Relaxed structures: Mo3ReS8

Sheets with different numbers of (001) layers were taken from layered Mo3ReS8, stacked as in the bulk. Indices refer to the conventional cell of the ordered crystal (Cm). On the hexagonal axes of the simpler crystal in which Mo and Re aren't told apart, (001) is of the type {0001}. Each sheet stands free in vacuum, and its atoms and in-plane lattice relaxed.

A sheet of Mo3ReS8 (Cm), 1 layer, relaxed in PBE+D3(BJ) (GPAW):
12
Lattice="6.3001 0.0264 0 -3.1266 5.4161 0 0 0 16.1796" pbc="T T F"
S 1.6 0.924 6.442
S -0.004 3.608 6.517
S 4.745 0.885 6.552
S 3.14 3.666 6.552
Re 0.121 0.07 8.09
Mo 1.552 2.668 8.09
Mo 4.731 2.731 8.09
Mo -0.04 5.426 8.09
S 4.745 0.885 9.629
S 3.14 3.666 9.629
S 1.6 0.924 9.738
S -0.004 3.608 9.664

A sheet of Mo3ReS8 (Cm), 2 layers, relaxed in PBE+D3(BJ) (GPAW):
24
Lattice="6.2773 0.008 0 -3.1311 5.4239 0 0 0 22.1838" pbc="T T F"
S 1.545 0.892 6.536
S 4.721 0.92 6.489
S 0.014 3.624 6.497
S 3.157 3.628 6.489
Mo -1.553 2.719 8.077
Mo 1.589 2.749 8.079
Mo 0.044 5.425 8.079
Re 3.093 5.401 8.08
S 1.548 0.894 9.63
S 4.719 0.919 9.673
S 0.013 3.623 9.662
S 3.156 3.627 9.673
S 0.008 0.004 12.465
S 4.698 2.712 12.529
S 1.554 2.74 12.556
S 0.019 5.399 12.556
Mo -0.028 1.755 14.106
Mo 3.139 1.812 14.105
Mo -1.626 4.522 14.106
Re 1.671 4.581 14.102
S 1.551 2.745 15.65
S 0.022 5.395 15.65
S 0.008 0.005 15.745
S 4.7 2.713 15.684
